Relaxed structures: CdHgTe2

One point defect at a time was put into CdHgTe2: Cd vacancy (site 2 of 2); Te vacancy (next to 3 Cd and 1 Hg); Hg vacancy (site 2 of 2). The perfect cell has 32 atoms. Its lattice was held, and the atoms relaxed.

A neutral Cd vacancy (site 2 of 2) in CdHgTe2 (R3m), 32-atom cell, relaxed in PBEsol (VASP):
{"group": "R3m", "cell": {"a": 9.209, "c": 45.006}, "sites": [["Cd", "3a", 0, 0, 0.5016], ["Cd", "9b", 0.0014, 0.5007, 0.5035], ["Cd", "9b", 0.1742, 0.3485, 0.5809], ["Hg", "3a", 0, 0, 0.7504], ["Hg", "3a", 0, 0, 0.9978], ["Hg", "9b", 0.0011, 0.5006, 0.751], ["Hg", "9b", 0.0193, 0.5097, 0.9983], ["Te", "3a", 0, 0, 0.0616], ["Te", "3a", 0, 0, 0.3039], ["Te", "3a", 0, 0, 0.5641], ["Te", "3a", 0, 0, 0.8135], ["Te", "9b", 0.0015, 0.5007, 0.8136], ["Te", "9b", 0.0016, 0.5008, 0.0615], ["Te", "9b", 0.0034, 0.5017, 0.3117], ["Te", "9b", 0.1799, 0.3597, 0.8987]]}

A neutral Te vacancy (next to 3 Cd and 1 Hg) in CdHgTe2 (R3m), 32-atom cell, relaxed in PBEsol (VASP):
{"group": "R3m", "cell": {"a": 9.209, "c": 45.006}, "sites": [["Cd", "3a", 0, 0, 0.2509], ["Cd", "3a", 0, 0, 0.5], ["Cd", "9b", 0.0018, 0.5009, 0.2496], ["Cd", "9b", 0.1932, 0.3865, 0.8334], ["Hg", "3a", 0, 0, 0.0011], ["Hg", "3a", 0, 0, 0.8008], ["Hg", "9b", 0.1687, 0.3374, 0.3346], ["Hg", "9b", 0.1798, 0.3596, 0.0711], ["Te", "3a", 0, 0, 0.0628], ["Te", "3a", 0, 0, 0.3133], ["Te", "3a", 0, 0, 0.5618], ["Te", "9b", 0.0007, 0.5004, 0.5613], ["Te", "9b", 0.1674, 0.3349, 0.6449], ["Te", "9b", 0.1712, 0.3423, 0.1404], ["Te", "9b", 0.1853, 0.3706, 0.3969]]}
